Relaxed structures: MgCdS2

In MgCdS2, one S atom in 18 (next to 3 Cd and 1 Mg) was replaced by P or As. All runs used one cell of 36 atoms, in which the atoms and the lattice relaxed.

P substituting for S (next to 3 Cd and 1 Mg) in MgCdS2 (P3m1), 1 in 18, spin-polarized, relaxed in r2SCAN:
{"group": "R3m", "cell": {"a": 12.245, "c": 20.034}, "sites": [["Cd", "9b", 0.2164, 0.1082, 0.948], ["Cd", "9b", 0.2218, 0.4436, 0.9458], ["Cd", "9b", 0.2219, 0.4438, 0.2774], ["Mg", "3a", 0, 0, 0.1113], ["Mg", "3a", 0, 0, 0.4427], ["Mg", "3a", 0, 0, 0.7711], ["Mg", "18c", 0.0012, 0.3338, 0.4438], ["P", "3a", 0, 0, 0.896], ["S", "3a", 0, 0, 0.2342], ["S", "3a", 0, 0, 0.5655], ["S", "9b", 0.2212, 0.4425, 0.4041], ["S", "9b", 0.2218, 0.4437, 0.7419], ["S", "9b", 0.2219, 0.4439, 0.0732], ["S", "18c", 0.0022, 0.3346, 0.5667]]}

P substituting for S (next to 3 Cd and 1 Mg) in MgCdS2 (P3m1), 1 in 18, spin-polarized, relaxed in PBE:
{"group": "R3m", "cell": {"a": 12.336, "c": 20.164}, "sites": [["Cd", "9b", 0.216, 0.108, 0.9477], ["Cd", "9b", 0.2218, 0.4437, 0.9457], ["Cd", "9b", 0.2219, 0.4439, 0.2777], ["Mg", "3a", 0, 0, 0.1111], ["Mg", "3a", 0, 0, 0.4428], ["Mg", "3a", 0, 0, 0.7713], ["Mg", "18c", 0.001, 0.3337, 0.4437], ["P", "3a", 0, 0, 0.896], ["S", "3a", 0, 0, 0.2341], ["S", "3a", 0, 0, 0.5657], ["S", "9b", 0.2212, 0.4425, 0.4043], ["S", "9b", 0.2218, 0.4437, 0.7418], ["S", "9b", 0.222, 0.444, 0.0733], ["S", "18c", 0.002, 0.3345, 0.5668]]}

As substituting for S (next to 3 Cd and 1 Mg) in MgCdS2 (P3m1), 1 in 18, spin-polarized, relaxed in r2SCAN:
{"group": "R3m", "cell": {"a": 12.263, "c": 20.084}, "sites": [["As", "3a", 0, 0, 0.5612], ["Cd", "9b", 0.2212, 0.1106, 0.6166], ["Cd", "9b", 0.2215, 0.4431, 0.9432], ["Cd", "9b", 0.2218, 0.4437, 0.6126], ["Mg", "3a", 0, 0, 0.1095], ["Mg", "3a", 0, 0, 0.4333], ["Mg", "3a", 0, 0, 0.7783], ["Mg", "18c", 0.0016, 0.3337, 0.1107], ["S", "3a", 0, 0, 0.2322], ["S", "3a", 0, 0, 0.9011], ["S", "9b", 0.2208, 0.4415, 0.0697], ["S", "9b", 0.2216, 0.4432, 0.4097], ["S", "9b", 0.2219, 0.4439, 0.74], ["S", "18c", 0.0019, 0.3347, 0.2333]]}

As substituting for S (next to 3 Cd and 1 Mg) in MgCdS2 (P3m1), 1 in 18, spin-polarized, relaxed in PBE:
{"group": "R3m", "cell": {"a": 12.356, "c": 20.218}, "sites": [["As", "3a", 0, 0, 0.8942], ["Cd", "9b", 0.221, 0.1105, 0.9497], ["Cd", "9b", 0.2215, 0.443, 0.2766], ["Cd", "9b", 0.2219, 0.4439, 0.9459], ["Mg", "3a", 0, 0, 0.1115], ["Mg", "3a", 0, 0, 0.4429], ["Mg", "3a", 0, 0, 0.7661], ["Mg", "18c", 0.0015, 0.3336, 0.444], ["S", "3a", 0, 0, 0.2344], ["S", "3a", 0, 0, 0.5658], ["S", "9b", 0.2207, 0.4414, 0.4032], ["S", "9b", 0.2216, 0.4432, 0.7431], ["S", "9b", 0.222, 0.444, 0.0734], ["S", "18c", 0.0017, 0.3346, 0.5667]]}
